Relaxed structures: MgLaNO

In MgLaNO, every La atom was replaced by Sc, Y or Lu. Each began in the structure of MgLaNO, and the atoms and the lattice relaxed within its symmetry.

MgLaNO (Pmc21), relaxed in BEEF-vdW (VASP):
{"group": "Pmc2_1", "cell": {"a": 3.968, "b": 6.162, "c": 5.523}, "sites": [["La", "2a", 0, 0.2042, 0.999], ["Mg", "2b", 0.5, 0.3197, 0.514], ["N", "2a", 0, 0.1796, 0.4522], ["O", "2b", 0.5, 0.3765, 0.8748]]}

MgLaNO (Pmc21), relaxed in r2SCAN+D3(BJ)-ATM (our DFT code):
{"group": "Pmc2_1", "cell": {"a": 3.98, "b": 5.971, "c": 5.455}, "sites": [["La", "2a", 0, 0.214, 0.9978], ["Mg", "2b", 0.5, 0.3137, 0.5138], ["N", "2a", 0, 0.1823, 0.4582], ["O", "2b", 0.5, 0.38, 0.87]]}

MgScNO (Pmma), relaxed in BEEF-vdW (VASP):
{"group": "Pmma", "cell": {"a": 4.44, "b": 3.749, "c": 6.104}, "sites": [["Mg", "2f", 0.25, 0.5, 0.3283], ["N", "2e", 0.25, 0, 0.1702], ["O", "2f", 0.25, 0.5, 0.6641], ["Sc", "2e", 0.25, 0, 0.8279]]}

MgScNO (Pmma), relaxed in r2SCAN+D3(BJ)-ATM (our DFT code):
{"group": "Pmma", "cell": {"a": 4.382, "b": 3.726, "c": 5.995}, "sites": [["Mg", "2f", 0.25, 0.5, 0.3278], ["N", "2e", 0.25, 0, 0.1722], ["O", "2f", 0.25, 0.5, 0.6645], ["Sc", "2e", 0.25, 0, 0.825]]}

MgYNO (Pmc21), relaxed in BEEF-vdW (VASP):
{"group": "Pmc2_1", "cell": {"a": 3.895, "b": 6.228, "c": 4.868}, "sites": [["Mg", "2b", 0.5, 0.3287, 0.4893], ["N", "2a", 0, 0.1813, 0.4559], ["O", "2b", 0.5, 0.351, 0.925], ["Y", "2a", 0, 0.1852, 0.9697]]}

MgYNO (Pmc21), relaxed in r2SCAN+D3(BJ)-ATM (our DFT code):
{"group": "Pmc2_1", "cell": {"a": 3.898, "b": 6.091, "c": 4.809}, "sites": [["Mg", "2b", 0.5, 0.3272, 0.4894], ["N", "2a", 0, 0.1848, 0.4576], ["O", "2b", 0.5, 0.3505, 0.9244], ["Y", "2a", 0, 0.1896, 0.9685]]}

MgLuNO (Pmma), relaxed in PBEsol (our DFT code):
{"group": "Pmma", "cell": {"a": 4.598, "b": 3.83, "c": 6.117}, "sites": [["Lu", "2e", 0.25, 0, 0.8175], ["Mg", "2f", 0.25, 0.5, 0.327], ["N", "2e", 0.25, 0, 0.178], ["O", "2f", 0.25, 0.5, 0.656]]}

MgLuNO (Pmma), relaxed in BEEF-vdW (VASP):
{"group": "Pmma", "cell": {"a": 4.673, "b": 3.853, "c": 6.247}, "sites": [["Lu", "2e", 0.25, 0, 0.8198], ["Mg", "2f", 0.25, 0.5, 0.3292], ["N", "2e", 0.25, 0, 0.1788], ["O", "2f", 0.25, 0.5, 0.6538]]}

MgLuNO (Pmma), relaxed in r2SCAN+D3(BJ)-ATM (our DFT code):
{"group": "Pmma", "cell": {"a": 4.603, "b": 3.826, "c": 6.117}, "sites": [["Lu", "2e", 0.25, 0, 0.8175], ["Mg", "2f", 0.25, 0.5, 0.3282], ["N", "2e", 0.25, 0, 0.1798], ["O", "2f", 0.25, 0.5, 0.6549]]}

MgLuNO (Pmma), relaxed in HSE06 (our DFT code):
{"group": "Pmma", "cell": {"a": 4.626, "b": 3.827, "c": 6.175}, "sites": [["Lu", "2e", 0.25, 0, 0.818], ["Mg", "2f", 0.25, 0.5, 0.3295], ["N", "2e", 0.25, 0, 0.1794], ["O", "2f", 0.25, 0.5, 0.6539]]}

MgLuNO (Pmc21), held on the lattice of MgLaNO, relaxed in r2SCAN (our DFT code):
{"group": "Pmc2_1", "cell": {"a": 3.98, "b": 6.029, "c": 5.465}, "sites": [["Lu", "2a", 0, 0.1816, 0.0042], ["Mg", "2b", 0.5, 0.3262, 0.5138], ["N", "2a", 0, 0.1772, 0.4172], ["O", "2b", 0.5, 0.3364, 0.9047]]}

MgLuNO (Pmc21), held on the lattice of MgLaNO, relaxed in PBEsol (our DFT code):
{"group": "Pmc2_1", "cell": {"a": 4.007, "b": 5.982, "c": 5.383}, "sites": [["Lu", "2a", 0, 0.1834, 0.0014], ["Mg", "2b", 0.5, 0.3244, 0.5116], ["N", "2a", 0, 0.1776, 0.4192], ["O", "2b", 0.5, 0.3341, 0.9077]]}

MgLuNO (Pmc21), held on the lattice of MgLaNO, relaxed in BEEF-vdW (VASP):
{"group": "Pmc2_1", "cell": {"a": 3.968, "b": 6.162, "c": 5.523}, "sites": [["Lu", "2a", 0, 0.1789, 0.0063], ["Mg", "2b", 0.5, 0.3265, 0.5129], ["N", "2a", 0, 0.1754, 0.4167], ["O", "2b", 0.5, 0.3385, 0.904]]}

MgLuNO (Pmc21), held on the lattice of MgLaNO, relaxed in r2SCAN+D3(BJ)-ATM (our DFT code):
{"group": "Pmc2_1", "cell": {"a": 3.979, "b": 5.972, "c": 5.456}, "sites": [["Lu", "2a", 0, 0.183, 0.004], ["Mg", "2b", 0.5, 0.3256, 0.5138], ["N", "2a", 0, 0.1786, 0.4177], ["O", "2b", 0.5, 0.3362, 0.9044]]}

MgLuNO (Pmc21), held on the lattice of MgLaNO, relaxed in HSE06 (our DFT code):
{"group": "Pmc2_1", "cell": {"a": 3.968, "b": 6.081, "c": 5.427}, "sites": [["Lu", "2a", 0, 0.1811, 0.0022], ["Mg", "2b", 0.5, 0.3271, 0.5131], ["N", "2a", 0, 0.1773, 0.4198], ["O", "2b", 0.5, 0.338, 0.9048]]}
